Tetragonal BaSr4V5O15 from first principles

The starting structure is that of BaSr4Ti5O15 (P4/mmm), with Ti replaced by V.

Method
VASP relaxed the atoms and the lattice in PBE+U, with PBE PAW potentials (O, V_pv, Sr_sv, Ba_sv_GW), a 520 eV cutoff, Gaussian smearing of 0.05 eV, U = 3.25 eV on V d and 6×6×1 k-points along the computed cell's own vectors. r2SCAN was run once at that geometry, with no U, from the same starting spins. The spins are collinear and spin–orbit coupling is left out, so no moment has an orbital part. An atom's moment is the part within a sphere round it, so the atoms' moments needn't add up to the cell's. In a test, such moments on V to Ni lay typically 0.2 to 0.4 μB from measured ordered moments. In a test, a search of spin orders like the one below ended with antiparallel spins for three in four known antiferromagnets, and with parallel ones for seven in eight ferromagnets.

Computing times, on virtual CPUs of a shared server
Method | k-points | Work | Runs | Total CPU time
PBE+U (VASP) | 6×6×1 | 1 cell of 25 atoms, relaxed | 6 | 13 h
r2SCAN (VASP) | 6×6×1 | 1 cell of 25 atoms, fixed geometry | 1 | 98 min
A total includes any relaxation, mostly from another method's geometry, and further runs for band edges, spin states, other properties or references, whose cells and meshes can differ.

In a metal, r2SCAN tends to overstate moments. The PBE+U formation energy is against the pure elements, each relaxed by the same method but with no U on V. It includes the fitted corrections of Wang et al. (2021) that the Materials Project uses: −0.687 eV for each O and −1.700 eV for each V. In a test on known compounds, such values lay typically 0.05 eV per atom from measured enthalpies, and over 0.18 in one case of ten. It doesn't show whether the crystal is stable against other compounds.

Structure
The crystal is tetragonal, P4/mmm (No. 123), with a = 3.919 Å, c = 19.728 Å. These and the sites are of the conventional cell, and the computed one has 25 atoms.

Element | Site | Position | Spin moment in PBE+U (μB) | Spin moment in r2SCAN (μB)
O | 1c | 1/2, 1/2, 0 | 0.00 | 0.01
O | 2h | 1/2, 1/2, 0.2067 | −0.04 | −0.05
O | 2h | 1/2, 1/2, 0.3991 | −0.04 | −0.03
O | 4i | 0, 1/2, 0.1062 | −0.08 | −0.06
O | 4i | 0, 1/2, 0.3029 | −0.01 | −0.01
O | 2e | 0, 1/2, 1/2 | −0.08 | −0.06
V | 2h | 1/2, 1/2, 0.1038 | 1.25 | 1.18
V | 2h | 1/2, 1/2, 0.3019 | 0.89 | 0.88
V | 1d | 1/2, 1/2, 1/2 | 1.16 | 1.10
Sr | 2g | 0, 0, 0.2053 | 0.00 | 0.00
Sr | 2g | 0, 0, 0.3985 | 0.00 | 0.00
Ba | 1a | 0, 0, 0 | 0.00 | 0.00

Results
Property | Method and value
Net spin moment of the 25-atom cell | PBE+U gives 5.00 μB, r2SCAN gives 5.00 μB
Formation energy | PBE+U gives −2.885 eV/atom
Volume | PBE+U gives 12.12 Å³ per atom

In PBE+U the state given has parallel spins, and no gap or one of under 0.1 eV. Its spins started with sizes of 3 μB on V. The crystal was first relaxed from a start with parallel spins, and two other patterns of signs were then tried at that geometry. The first state is the one given. The nearest other had antiparallel spins that don't cancel, with a net moment of 1.11 μB for this cell, and lay within 1 meV per atom of V of it, above or below. So small a difference leaves the true order open. The relaxation kept the symmetry of the atoms and their starting spins. Any distortions of under 0.02 Å were then averaged out.